Tetragonal Ba2NiO3F from first principles

The starting structure is that of Ba2InO3F (P4/nmm), with In replaced by Ni.

Method
VASP relaxed the atoms and the lattice in PBE+U, with PBE PAW potentials (O, F, Ni_pv, Ba_sv_GW), a 520 eV cutoff, Gaussian smearing of 0.05 eV, U = 6.2 eV on Ni d and 6×6×2 k-points along the computed cell's own vectors. r2SCAN was run once at that geometry, with no U, from the same starting spins. The spins are collinear and spin–orbit coupling is left out, so no moment has an orbital part. An atom's moment is the part within a sphere round it, so the atoms' moments needn't add up to the cell's. In a test, such moments on V to Ni lay typically 0.2 to 0.4 μB from measured ordered moments. In a test, a search of spin orders like the one below ended with antiparallel spins for three in four known antiferromagnets, and with parallel ones for seven in eight ferromagnets.

Computing times, on virtual CPUs of a shared Intel Xeon server
Method | k-points | Work | Runs | Total CPU time
PBE+U (VASP) | 6×6×2 | 1 cell of 14 atoms, relaxed | 16 | 21 h
r2SCAN (VASP) | 6×6×2 | 1 cell of 14 atoms, fixed geometry | 1 | 62 min
A total includes any relaxation, mostly from another method's geometry, and further runs for band edges, spin states, other properties or references, whose cells and meshes can differ.

In a metal, r2SCAN tends to overstate moments. The PBE+U formation energy is against the pure elements, each relaxed by the same method but with no U on Ni. It includes the fitted corrections of Wang et al. (2021) that the Materials Project uses: −0.687 eV for each O, −0.462 eV for each F and −2.541 eV for each Ni. In a test on known compounds, such values lay typically 0.05 eV per atom from measured enthalpies, and over 0.18 in one case of ten. It doesn't show whether the crystal is stable against other compounds.

Structure
The crystal is tetragonal (P4/nmm). Its 14-atom cell in POSCAR format:
Ba2NiO3F
1.0
3.9569 0 0
0 3.9569 0
0 0 14.2313
O F Ni Ba
6 2 2 4
Direct
0.5 0.5 0.2481
0 0 0.2481
0.5 0 0.9142
0 0.5 0.0858
0 0 0.7519
0.5 0.5 0.7519
0 0.5 0.4291
0.5 0 0.5709
0.5 0 0.7747
0 0.5 0.2253
0 0.5 0.8954
0.5 0 0.1046
0 0.5 0.6236
0.5 0 0.3764

Spin moments in μB, in the same order of atoms:
PBE+U: −0.19 −0.19 −0.12 −0.12 −0.19 −0.19 0.00 0.00 1.54 1.54 0.00 0.00 0.00 0.00
r2SCAN: −0.06 −0.06 0.04 0.04 −0.06 −0.06 0.01 0.01 1.05 1.05 0.00 0.00 0.00 0.00

Results
Property | Method and value
Net spin moment of the 14-atom cell | PBE+U gives 2.00 μB, r2SCAN gives 2.01 μB
Formation energy | PBE+U gives −2.570 eV/atom
Volume | PBE+U gives 15.92 Å³ per atom

In PBE+U the state given has parallel spins, and no gap or one of under 0.1 eV. Its spins started with sizes of 1 μB on Ni. The crystal was first relaxed from a start with parallel spins, and two other patterns of signs were then tried at that geometry. The first state is the one given. The nearest other had antiparallel spins that cancel, and lay within 1 meV per atom of Ni of it, above or below. So small a difference leaves the true order open. The relaxation kept the symmetry of the atoms and their starting spins. Any distortions of under 0.02 Å were then averaged out.